Relaxed structures: GaBi

A uniaxial stress strained GaBi along [001]. Positive strain is tensile. The atoms and the rest of the lattice relaxed, so that the only stress is the imposed one.

GaBi (F-43m), relaxed in PBEsol+D3(BJ) (GPAW):
{"group": "F-43m", "cell": {"a": 6.248}, "sites": [["Bi", "4a", 0, 0, 0], ["Ga", "4c", 0.25, 0.25, 0.25]]}

GaBi (F-43m), -1.6% uniaxial strain along [001], relaxed in r2SCAN (our DFT code):
{"group": "I-4m2", "cell": {"a": 4.518, "c": 6.252}, "sites": [["Bi", "2a", 0, 0, 0], ["Ga", "2d", 0, 0.5, 0.75]]}

GaBi (F-43m), -1.6% uniaxial strain along [001], relaxed in PBEsol (our DFT code):
{"group": "I-4m2", "cell": {"a": 4.504, "c": 6.231}, "sites": [["Bi", "2a", 0, 0, 0], ["Ga", "2d", 0, 0.5, 0.75]]}

GaBi (F-43m), -1.6% uniaxial strain along [001], relaxed in PBEsol+D3(BJ) (GPAW):
{"group": "I-4m2", "cell": {"a": 4.445, "c": 6.148}, "sites": [["Bi", "2a", 0, 0, 0], ["Ga", "2d", 0, 0.5, 0.75]]}

GaBi (F-43m), -0.8% uniaxial strain along [001], relaxed in r2SCAN (our DFT code):
{"group": "I-4m2", "cell": {"a": 4.505, "c": 6.303}, "sites": [["Bi", "2a", 0, 0, 0], ["Ga", "2c", 0, 0.5, 0.25]]}

GaBi (F-43m), -0.8% uniaxial strain along [001], relaxed in PBEsol (our DFT code):
{"group": "I-4m2", "cell": {"a": 4.491, "c": 6.282}, "sites": [["Bi", "2a", 0, 0, 0], ["Ga", "2c", 0, 0.5, 0.25]]}

GaBi (F-43m), -0.8% uniaxial strain along [001], relaxed in PBEsol+D3(BJ) (GPAW):
{"group": "I-4m2", "cell": {"a": 4.431, "c": 6.198}, "sites": [["Bi", "2a", 0, 0, 0], ["Ga", "2d", 0, 0.5, 0.75]]}

GaBi (F-43m), +0.8% uniaxial strain along [001], relaxed in r2SCAN (our DFT code):
{"group": "I-4m2", "cell": {"a": 4.481, "c": 6.405}, "sites": [["Bi", "2a", 0, 0, 0], ["Ga", "2d", 0, 0.5, 0.75]]}

GaBi (F-43m), +0.8% uniaxial strain along [001], relaxed in PBEsol (our DFT code):
{"group": "I-4m2", "cell": {"a": 4.465, "c": 6.383}, "sites": [["Bi", "2a", 0, 0, 0], ["Ga", "2d", 0, 0.5, 0.75]]}

GaBi (F-43m), +0.8% uniaxial strain along [001], relaxed in PBEsol+D3(BJ) (GPAW):
{"group": "I-4m2", "cell": {"a": 4.405, "c": 6.298}, "sites": [["Bi", "2a", 0, 0, 0], ["Ga", "2d", 0, 0.5, 0.75]]}

GaBi (F-43m), +1.6% uniaxial strain along [001], relaxed in r2SCAN (our DFT code):
{"group": "I-4m2", "cell": {"a": 4.469, "c": 6.456}, "sites": [["Bi", "2a", 0, 0, 0], ["Ga", "2d", 0, 0.5, 0.75]]}

GaBi (F-43m), +1.6% uniaxial strain along [001], relaxed in PBEsol (our DFT code):
{"group": "I-4m2", "cell": {"a": 4.453, "c": 6.434}, "sites": [["Bi", "2a", 0, 0, 0], ["Ga", "2d", 0, 0.5, 0.75]]}

GaBi (F-43m), +1.6% uniaxial strain along [001], relaxed in PBEsol+D3(BJ) (GPAW):
{"group": "I-4m2", "cell": {"a": 4.393, "c": 6.348}, "sites": [["Bi", "2a", 0, 0, 0], ["Ga", "2d", 0, 0.5, 0.75]]}

GaBi (F-43m), +1.6% uniaxial strain along [001], other dimensions held, relaxed in r2SCAN (our DFT code):
{"group": "I-4m2", "cell": {"a": 4.493, "c": 6.456}, "sites": [["Bi", "2a", 0, 0, 0], ["Ga", "2d", 0, 0.5, 0.75]]}

GaBi (F-43m), +1.6% uniaxial strain along [001], other dimensions held, relaxed in PBEsol (our DFT code):
{"group": "I-4m2", "cell": {"a": 4.478, "c": 6.434}, "sites": [["Bi", "2a", 0, 0, 0], ["Ga", "2d", 0, 0.5, 0.75]]}

GaBi (F-43m), +1.6% uniaxial strain along [001], other dimensions held, relaxed in PBEsol+D3(BJ) (GPAW):
{"group": "I-4m2", "cell": {"a": 4.418, "c": 6.348}, "sites": [["Bi", "2a", 0, 0, 0], ["Ga", "2d", 0, 0.5, 0.75]]}
